Sc3GaC (P63/mmc)

Sc3GaC was built from Sc3GaO (P63/mmc) by replacing O by C.

How was it computed?
r2SCAN: meta-GGA DFT, gave the structure
HSE06: hybrid DFT, relaxed for itself
PBEsol: plane-wave DFT, relaxed for itself

Computing times, on virtual CPUs of a shared Intel Xeon server
Method | k-points | One run
r2SCAN | 6×6×6 | 78 s on 1 CPU
PBEsol | 6×6×6 | 47 s on 1 CPU
r2SCAN+D3(BJ) | 6×6×6 | 50 s on 1 CPU
HSE06 | 6×6×6 | 1.8 min on 6 CPUs
HSE12s | 6×6×6 | 1.9 min on 6 CPUs
One run is the wall time to compute the 10-atom cell from scratch, at fixed geometry with those k-points, plus any analysis of its bands, orbitals and charges, which differs between methods.

The formation energy's elemental references include diamond-cubic C. HSE06 tends to make a metal's bands too wide and its moments too large, so a GGA is often nearer to measurement. The density of states is a broadened average over interpolated bands, and can be 20% or more from the value at the Fermi level itself.

Where are the atoms?
The crystal is hexagonal (P63/mmc). Its primitive cell in POSCAR format:
Sc3GaC
1.0
6.2568 0 0
-3.1284 5.4186 0
0 0 5.3526
C Sc Ga
2 6 2
Direct
0 0 0
0 0 0.5
0.8382 0.6763 0.25
0.1618 0.3237 0.75
0.1618 0.8382 0.75
0.8382 0.1618 0.25
0.3237 0.1618 0.25
0.6763 0.8382 0.75
0.3333 0.6667 0.25
0.6667 0.3333 0.75

What does the calculation predict?
Formation energy (eV/atom): r2SCAN gives −0.693, HSE06 gives −0.685, PBEsol gives −0.603
Volume per atom (Å³): r2SCAN gives 18.15, HSE06 gives 18.35, PBEsol gives 17.46
Bulk modulus (GPa): PBEsol gives 75
Density of states at E_F (states/eV per atom): r2SCAN gives 0.24, HSE06 gives 0.12, PBEsol gives 0.31
Shear modulus (GPa): PBEsol gives 46
Debye temperature from elasticity (K): PBEsol gives 424

It has no band gap in r2SCAN, and the states at the Fermi level are mainly Sc d. It has none in HSE06 or HSE12s either.

What has been measured?
A sample of this composition has been made, with a cell that fits Pm-3m (quoted by Kanchana et al., 2012).

What is known of its stability?
At 0 K, PBEsol finds no imaginary vibration in a supercell of 80 atoms, though the machine-learned potential MACE-MPA-0 finds almost no stiffness against one strain.